Relaxed structures: Ru6PdNiSi4

Biaxial strain was applied to Ru6PdNiSi4 in the (001) plane. Positive strain is tensile. Indices refer to the conventional cell of the ordered crystal (Pm). The atoms and the rest of the lattice relaxed, so that the only stress is the imposed one.

Ru6PdNiSi4 (Pm), -0.75% biaxial strain in the (001) plane, relaxed in PBE (VASP):
{"group": "Pm", "cell": {"a": 5.251, "b": 3.98, "c": 7.507, "beta": 90.34}, "sites": [["Ni", "1b", 0.5232, 0.5, 0.7928], ["Pd", "1a", 0.3395, 0, 0.5793], ["Ru", "1a", 0.4792, 0, 0.2067], ["Ru", "1a", 0.82, 0, 0.9313], ["Ru", "1a", 0.983, 0, 0.288], ["Ru", "1b", 0.0163, 0.5, 0.7113], ["Ru", "1b", 0.1653, 0.5, 0.0591], ["Ru", "1b", 0.6643, 0.5, 0.4309], ["Si", "1a", 0.2959, 0, 0.9034], ["Si", "1a", 0.8025, 0, 0.5966], ["Si", "1b", 0.2042, 0.5, 0.3949], ["Si", "1b", 0.7064, 0.5, 0.1055]]}

Ru6PdNiSi4 (Pm), -1.5% biaxial strain in the (001) plane, relaxed in PBE (VASP):
{"group": "Pm", "cell": {"a": 5.212, "b": 3.95, "c": 7.572, "beta": 90.38}, "sites": [["Ni", "1b", 0.5236, 0.5, 0.7915], ["Pd", "1a", 0.3377, 0, 0.5779], ["Ru", "1a", 0.4775, 0, 0.2069], ["Ru", "1a", 0.8183, 0, 0.9324], ["Ru", "1a", 0.9816, 0, 0.2866], ["Ru", "1b", 0.0174, 0.5, 0.7135], ["Ru", "1b", 0.1669, 0.5, 0.0582], ["Ru", "1b", 0.6663, 0.5, 0.432], ["Si", "1a", 0.2984, 0, 0.9013], ["Si", "1a", 0.8038, 0, 0.5981], ["Si", "1b", 0.2028, 0.5, 0.3942], ["Si", "1b", 0.7056, 0.5, 0.1073]]}

Ru6PdNiSi4 (Pm), -2.25% biaxial strain in the (001) plane, relaxed in PBE (VASP):
{"group": "Pm", "cell": {"a": 5.172, "b": 3.92, "c": 7.642, "beta": 90.45}, "sites": [["Ni", "1b", 0.5241, 0.5, 0.7901], ["Pd", "1a", 0.3358, 0, 0.5763], ["Ru", "1a", 0.4756, 0, 0.2071], ["Ru", "1a", 0.8165, 0, 0.9337], ["Ru", "1a", 0.98, 0, 0.2851], ["Ru", "1b", 0.0187, 0.5, 0.7158], ["Ru", "1b", 0.1688, 0.5, 0.0572], ["Ru", "1b", 0.6685, 0.5, 0.4332], ["Si", "1a", 0.3002, 0, 0.8991], ["Si", "1a", 0.8047, 0, 0.6], ["Si", "1b", 0.2018, 0.5, 0.3932], ["Si", "1b", 0.7053, 0.5, 0.1093]]}

Ru6PdNiSi4 (Pm), -2.25% biaxial strain in the (001) plane, other dimensions held, relaxed in PBE (VASP):
{"group": "Pm", "cell": {"a": 5.172, "b": 3.92, "c": 7.445, "beta": 90.27}, "sites": [["Ni", "1b", 0.5252, 0.5, 0.7902], ["Pd", "1a", 0.3383, 0, 0.5778], ["Ru", "1a", 0.4766, 0, 0.2088], ["Ru", "1a", 0.8189, 0, 0.9317], ["Ru", "1a", 0.9804, 0, 0.2865], ["Ru", "1b", 0.0193, 0.5, 0.7134], ["Ru", "1b", 0.1673, 0.5, 0.059], ["Ru", "1b", 0.6656, 0.5, 0.4323], ["Si", "1a", 0.3006, 0, 0.9016], ["Si", "1a", 0.804, 0, 0.5981], ["Si", "1b", 0.2008, 0.5, 0.3956], ["Si", "1b", 0.7029, 0.5, 0.105]]}
